Relaxed structures: TaSe2

A second layer was laid on a sheet of TaSe2, in different stackings. The atoms and the in-plane lattice relaxed, and the threefold axis kept the layers from sliding.

A sheet of TaSe2, relaxed in r2SCAN+rVV10 (VASP):
3
Lattice="3.4598 0 0 -1.7299 2.9962 0 0 0 16.3652" pbc="T T F"
Se 1.73 0.999 6.521
Ta 0 1.997 8.183
Se 1.73 0.999 9.844

A sheet of TaSe2, two layers, turned 180°, Se over a hollow, relaxed in PBE+D3(BJ) (VASP):
6
Lattice="3.4308 0 0 -1.7154 2.9712 0 0 0 22.7282" pbc="T T F"
Se 0 0 6.579
Ta 1.715 0.99 8.271
Se 0 0 9.944
Se 0 1.981 12.784
Ta 1.715 0.99 14.457
Se 0 1.981 16.149

A sheet of TaSe2, two layers, turned 180°, Se over a hollow, relaxed in r2SCAN+rVV10 (VASP):
6
Lattice="3.4585 0 0 -1.7292 2.9951 0 0 0 22.7282" pbc="T T F"
Se 0 0 6.486
Ta 1.729 0.998 8.153
Se 0 0 9.81
Se 0 1.997 12.918
Ta 1.729 0.998 14.575
Se 0 1.997 16.242
